Relaxed structures: VTiCN

Shear strain was applied to VTiCN between [001] and [110]. The strain is the decrease of the right angle between them, in hundredths of a radian. Indices refer to the conventional cell of the ordered crystal (P4/mmm). Only the atoms relaxed in the strained cells.

VTiCN (P4/mmm), +1.2% shear strain between [001] and [110], relaxed in LDA (Quantum ESPRESSO):
{"group": "C2/m", "cell": {"a": 4.162, "b": 4.162, "c": 4.105, "beta": 90.69}, "sites": [["C", "2c", 0, 0, 0.5], ["N", "2b", 0, 0.5, 0], ["Ti", "2d", 0, 0.5, 0.5], ["V", "2a", 0, 0, 0]]}

VTiCN (P4/mmm), +2.4% shear strain between [001] and [110], relaxed in LDA (Quantum ESPRESSO):
{"group": "C2/m", "cell": {"a": 4.163, "b": 4.162, "c": 4.106, "beta": 91.38}, "sites": [["C", "2c", 0, 0, 0.5], ["N", "2b", 0, 0.5, 0], ["Ti", "2d", 0, 0.5, 0.5], ["V", "2a", 0, 0, 0]]}

VTiCN (P4/mmm), +3.6% shear strain between [001] and [110], relaxed in LDA (Quantum ESPRESSO):
{"group": "C2/m", "cell": {"a": 4.163, "b": 4.162, "c": 4.106, "beta": 92.06}, "sites": [["C", "2c", 0, 0, 0.5], ["N", "2b", 0, 0.5, 0], ["Ti", "2d", 0, 0.5, 0.5], ["V", "2a", 0, 0, 0]]}
